YScTl2Te4 (P2/m)

The starting structure is a calculated one from the Alexandria database (agm004816912).

We optimised the atoms and lattice with plane-wave HSE06 in VASP, keeping the symmetry. For comparison we relaxed it with r2SCAN (VASP), the machine-learned potential PET-OMAD-S and MS1 (VASP).

Computing times, on virtual CPUs of a shared Intel Xeon server
Method | k-points | One run
HSE06 (VASP) | 2×3×2 | 4.6 min on 6 CPUs
r2SCAN (VASP) | 4×6×3 | 3.8 min on 2 CPUs
MS1 (VASP) | 4×6×3 | 4.3 min on 4 CPUs
B3LYP (VASP) | 2×4×2 | 4.2 min on 16 CPUs
PET-OMAD-S | n/a | under 1 s on 1 CPU
One run is the wall time to compute the 8-atom cell from scratch, at fixed geometry with those k-points, plus any analysis of its bands, orbitals and charges, which differs between methods. Semilocal runs correct the energies, forces and stresses of HSE06 (VASP) for a coarse k-mesh, and a single run's time leaves them out.

Spin-orbit coupling is left out of the properties listed below, though the crystal holds Te and Tl. MS1 is a meta-GGA “made simple”, with one fitted parameter. MS1 typically makes a semiconductor's gap 0.6 eV too narrow. The HSE06 k-mesh is coarse, which can put its gap about 0.1 eV off.

Monoclinic, P2/m (No. 10), with a = 7.536 Å, b = 4.352 Å, c = 8.517 Å, β = 107.2°
Sc 1g (1/2, 0, 1/2)
Y 1f (0, 1/2, 1/2)
Te 2m (0.247, 0, 0.709), 2n (0.276, 1/2, 0.296)
Tl 1a (0, 0, 0), 1e (1/2, 1/2, 0)

Y has 6 Te at 3.07 Å; Sc has 6 Te at 2.97 to 2.98 Å; Tl has 6 Te at 3.42 to 3.51 Å.

Property | HSE06 | r2SCAN | PET-OMAD-S | MS1
Band gap (eV) | 0.80 | 0.50 | n/a | 0.45
Formation energy (eV/atom) | −1.171 | −1.177 | −0.969 | −1.041
Volume per atom (Å³) | 33.36 | 33.48 | 31.49 | 33.48
Bulk modulus (GPa) | 34 | 35 | 36 | n/a
Harmonic-mean hole mass (m_e) | n/a | 0.21 | n/a | 0.19
Shear modulus (GPa) | 21 | 21 | 21 | n/a

In HSE06 the valence edge is mainly Te p and Tl s. The hybrid B3LYP in the program VASP disagrees on the band gap, giving 1.28 eV. PBEsol in the program GPAW disagrees on the band gap, giving 0.00 eV. mBJ in the program VASP has no result, as it failed a test of convergence.

At 0 K, PBEsol in the program VASP finds no imaginary vibration at the zone centre.